Relaxed structures: HfZr2NbN4

Films of HfZr2NbN4 with (11-20) faces were cut to different thicknesses. Each has the bulk's composition, and bare surfaces. The in-plane lattice was held at the bulk's, and all atoms relaxed.

HfZr2NbN4 (R-3m), relaxed in PBEsol:
{"group": "R-3m", "cell": {"a": 3.182, "c": 31.065}, "sites": [["Hf", "3a", 0, 0, 0], ["N", "6c", 0, 0, 0.1268], ["N", "6c", 0, 0, 0.3746], ["Nb", "3b", 0, 0, 0.5], ["Zr", "6c", 0, 0, 0.2483]]}

The (11-20) surface of HfZr2NbN4 (R-3m), 4.8 Å film, relaxed in r2SCAN:
24
Lattice="10.5819 -0.0024 0 -0.97 5.4673 0 0 0 16.1822" pbc="T T F"
Zr 2.429 1.476 6.536
Hf -0.485 2.734 6.53
Zr 7.183 3.989 6.536
N 9.18 0.713 6.574
N 6.202 2.018 6.583
N 3.41 3.447 6.583
N 0.432 4.752 6.574
Nb 5.291 -0.001 6.799
Hf 0 0 8.091
N 3.75 0.78 8.091
Zr 7.711 1.289 8.091
N 0.912 2.079 8.091
Nb 4.806 2.732 8.091
N 8.7 3.386 8.091
Zr 1.901 4.176 8.091
N 5.862 4.685 8.091
Nb 5.291 -0.001 9.383
N 9.18 0.713 9.609
Zr 2.429 1.476 9.646
N 6.202 2.018 9.6
N 3.41 3.447 9.6
Zr 7.183 3.989 9.646
N 0.432 4.752 9.609
Hf -0.485 2.734 9.652

The (11-20) surface of HfZr2NbN4 (R-3m), 4.8 Å film, relaxed in PBEsol:
24
Lattice="10.5163 -0.0002 0 -0.9628 5.4271 0 0 0 16.1822" pbc="T T F"
N 9.105 0.688 6.556
Zr 2.404 1.428 6.572
N 6.15 1.985 6.577
Hf -0.481 2.714 6.567
N 3.404 3.441 6.577
Zr 7.149 3.999 6.572
N 0.448 4.738 6.556
Nb 5.258 0 6.783
Hf 0 0 8.091
N 3.77 0.752 8.091
Zr 7.659 1.298 8.091
N 0.911 2.06 8.091
Nb 4.777 2.713 8.091
N 8.643 3.367 8.091
Zr 1.894 4.129 8.091
N 5.784 4.675 8.091
Nb 5.258 0 9.399
N 9.105 0.688 9.627
Zr 2.404 1.428 9.61
N 6.15 1.985 9.605
Hf -0.481 2.714 9.615
N 3.404 3.441 9.605
Zr 7.149 3.999 9.61
N 0.448 4.738 9.627

The (11-20) surface of HfZr2NbN4 (R-3m), 6.4 Å film, relaxed in r2SCAN:
32
Lattice="10.5819 -0.0024 0 -0.97 5.4673 0 0 0 17.7733" pbc="T T F"
Zr 2.433 1.517 6.504
Hf -0.485 2.734 6.465
Zr 7.179 3.948 6.504
N 9.171 0.723 6.571
N 6.177 2.023 6.617
N 3.435 3.442 6.617
N 0.441 4.742 6.571
Nb 5.291 -0.001 6.863
Hf 0 0 7.984
N 3.729 0.778 8.034
Zr 7.697 1.3 8.033
Zr 1.915 4.165 8.033
N 5.883 4.687 8.034
N 0.895 2.075 8.058
Nb 4.806 2.732 8.127
N 8.717 3.389 8.058
Nb 5.291 -0.001 9.647
N 9.202 0.656 9.715
Zr 2.4 1.431 9.74
N 6.368 1.953 9.739
N 3.244 3.512 9.739
Zr 7.212 4.034 9.74
N 0.41 4.809 9.715
Hf -0.485 2.734 9.789
Nb 4.806 2.732 10.91
N 3.92 0.708 11.156
N 0.926 2.009 11.203
N 8.686 3.456 11.203
N 5.692 4.757 11.156
Hf 0 0 11.309
Zr 7.664 1.214 11.269
Zr 1.948 4.251 11.269

The (11-20) surface of HfZr2NbN4 (R-3m), 6.4 Å film, relaxed in PBEsol:
32
Lattice="10.5163 -0.0002 0 -0.9628 5.4271 0 0 0 17.7733" pbc="T T F"
Hf -0.481 2.714 6.55
N 9.094 0.697 6.559
Zr 2.403 1.446 6.568
N 6.137 1.999 6.609
N 3.417 3.428 6.609
Zr 7.151 3.981 6.568
N 0.459 4.73 6.559
Nb 5.258 0 6.856
Hf 0 0 8.014
N 3.755 0.757 8.039
Zr 7.647 1.308 8.046
N 0.903 2.06 8.043
N 8.651 3.367 8.043
Zr 1.907 4.119 8.046
N 5.799 4.67 8.039
Nb 4.777 2.713 8.068
Nb 5.258 0 9.705
N 9.132 0.654 9.73
Zr 2.388 1.405 9.728
N 6.28 1.957 9.735
N 3.273 3.47 9.735
Zr 7.165 4.022 9.728
N 0.421 4.773 9.73
Hf -0.481 2.714 9.759
Nb 4.777 2.713 10.918
Hf 0 0 11.223
N 3.898 0.714 11.164
Zr 7.632 1.268 11.205
N 0.941 2.016 11.214
N 8.613 3.411 11.214
Zr 1.921 4.159 11.205
N 5.655 4.713 11.164

The (11-20) surface of HfZr2NbN4 (R-3m), 8.0 Å film, relaxed in r2SCAN:
40
Lattice="10.5819 -0.0024 0 -0.97 5.4673 0 0 0 19.3644" pbc="T T F"
Zr 2.453 1.486 6.526
N 6.205 2.016 6.54
Hf -0.485 2.734 6.49
N 3.407 3.449 6.54
Zr 7.159 3.979 6.526
N 9.169 0.722 6.579
N 0.443 4.743 6.579
Nb 5.291 -0.001 6.788
Hf 0 0 7.949
Nb 4.806 2.732 7.919
Zr 7.681 1.296 7.973
Zr 1.93 4.169 7.973
N 3.83 0.742 8.098
N 0.92 2.068 8.052
N 8.692 3.397 8.052
N 5.782 4.722 8.098
Nb 5.291 -0.001 9.682
N 9.174 0.667 9.682
Zr 2.444 1.418 9.682
N 6.198 2.035 9.682
Hf -0.485 2.734 9.682
N 3.414 3.43 9.682
Zr 7.168 4.047 9.682
N 0.438 4.798 9.682
N 3.83 0.742 11.266
N 0.92 2.068 11.312
N 8.692 3.397 11.312
N 5.782 4.722 11.266
Hf 0 0 11.416
Zr 7.681 1.296 11.391
Nb 4.806 2.732 11.445
Zr 1.93 4.169 11.391
Nb 5.291 -0.001 12.576
N 9.169 0.722 12.786
Zr 2.453 1.486 12.839
N 6.205 2.016 12.825
N 3.407 3.449 12.825
Zr 7.159 3.979 12.839
N 0.443 4.743 12.786
Hf -0.485 2.734 12.874

The (11-20) surface of HfZr2NbN4 (R-3m), 8.0 Å film, relaxed in PBEsol:
40
Lattice="10.5163 -0.0002 0 -0.9628 5.4271 0 0 0 19.3644" pbc="T T F"
N 6.157 1.996 6.545
N 3.397 3.431 6.545
N 9.1 0.705 6.566
Zr 2.448 1.421 6.579
Hf -0.481 2.714 6.582
Zr 7.106 4.006 6.579
N 0.453 4.722 6.566
Nb 5.258 0 6.793
Nb 4.777 2.713 7.942
Hf 0 0 7.978
Zr 7.629 1.308 7.998
N 0.928 2.048 8.042
N 8.625 3.379 8.042
Zr 1.925 4.119 7.998
N 3.827 0.73 8.107
N 5.726 4.697 8.107
Nb 5.258 0 9.682
N 9.11 0.662 9.682
Zr 2.422 1.4 9.682
N 6.145 2.024 9.682
Hf -0.481 2.714 9.682
N 3.408 3.403 9.682
Zr 7.131 4.027 9.682
N 0.443 4.765 9.682
N 3.827 0.73 11.257
N 0.928 2.048 11.322
N 8.625 3.379 11.322
N 5.726 4.697 11.257
Hf 0 0 11.386
Zr 7.629 1.308 11.366
Nb 4.777 2.713 11.422
Zr 1.925 4.119 11.366
Nb 5.258 0 12.572
N 9.1 0.705 12.799
Zr 2.448 1.421 12.785
N 6.157 1.996 12.819
Hf -0.481 2.714 12.782
N 3.397 3.431 12.819
Zr 7.106 4.006 12.785
N 0.453 4.722 12.799
